Relaxed structures: HfZrTiN3

Biaxial strain was applied to HfZrTiN3 in the (0001) plane. Positive strain is tensile. The atoms and the rest of the lattice relaxed, so that the only stress is the imposed one.

HfZrTiN3 (P3m1), -1.5% biaxial strain in the (0001) plane, relaxed in PBE (VASP):
{"group": "P3m1", "cell": {"a": 3.121, "c": 7.809}, "sites": [["Hf", "1b", "1/3", "2/3", 0.0079], ["N", "1a", 0, 0, 0.8407], ["N", "1b", "1/3", "2/3", 0.4833], ["N", "1c", "2/3", "1/3", 0.1749], ["Ti", "1a", 0, 0, 0.3345], ["Zr", "1c", "2/3", "1/3", 0.6587]]}

HfZrTiN3 (P3m1), -0.75% biaxial strain in the (0001) plane, relaxed in PBE (VASP):
{"group": "P3m1", "cell": {"a": 3.145, "c": 7.76}, "sites": [["Hf", "1b", "1/3", "2/3", 0.008], ["N", "1a", 0, 0, 0.8406], ["N", "1b", "1/3", "2/3", 0.4839], ["N", "1c", "2/3", "1/3", 0.1743], ["Ti", "1a", 0, 0, 0.3348], ["Zr", "1c", "2/3", "1/3", 0.6584]]}

HfZrTiN3 (P3m1), +0.75% biaxial strain in the (0001) plane, relaxed in PBE (VASP):
{"group": "P3m1", "cell": {"a": 3.192, "c": 7.665}, "sites": [["Hf", "1b", "1/3", "2/3", 0.0085], ["N", "1a", 0, 0, 0.8405], ["N", "1b", "1/3", "2/3", 0.485], ["N", "1c", "2/3", "1/3", 0.1732], ["Ti", "1a", 0, 0, 0.3354], ["Zr", "1c", "2/3", "1/3", 0.6574]]}

HfZrTiN3 (P3m1), +1.5% biaxial strain in the (0001) plane, relaxed in PBE (VASP):
{"group": "P3m1", "cell": {"a": 3.216, "c": 7.62}, "sites": [["Hf", "1b", "1/3", "2/3", 0.0088], ["N", "1a", 0, 0, 0.8404], ["N", "1b", "1/3", "2/3", 0.4856], ["N", "1c", "2/3", "1/3", 0.1726], ["Ti", "1a", 0, 0, 0.3358], ["Zr", "1c", "2/3", "1/3", 0.6569]]}

HfZrTiN3 (P3m1), +1.5% biaxial strain in the (0001) plane, other dimensions held, relaxed in PBE (VASP):
{"group": "P3m1", "cell": {"a": 3.216, "c": 7.711}, "sites": [["Hf", "1b", "1/3", "2/3", 0.0085], ["N", "1a", 0, 0, 0.8408], ["N", "1b", "1/3", "2/3", 0.4856], ["N", "1c", "2/3", "1/3", 0.1722], ["Ti", "1a", 0, 0, 0.3359], ["Zr", "1c", "2/3", "1/3", 0.6572]]}
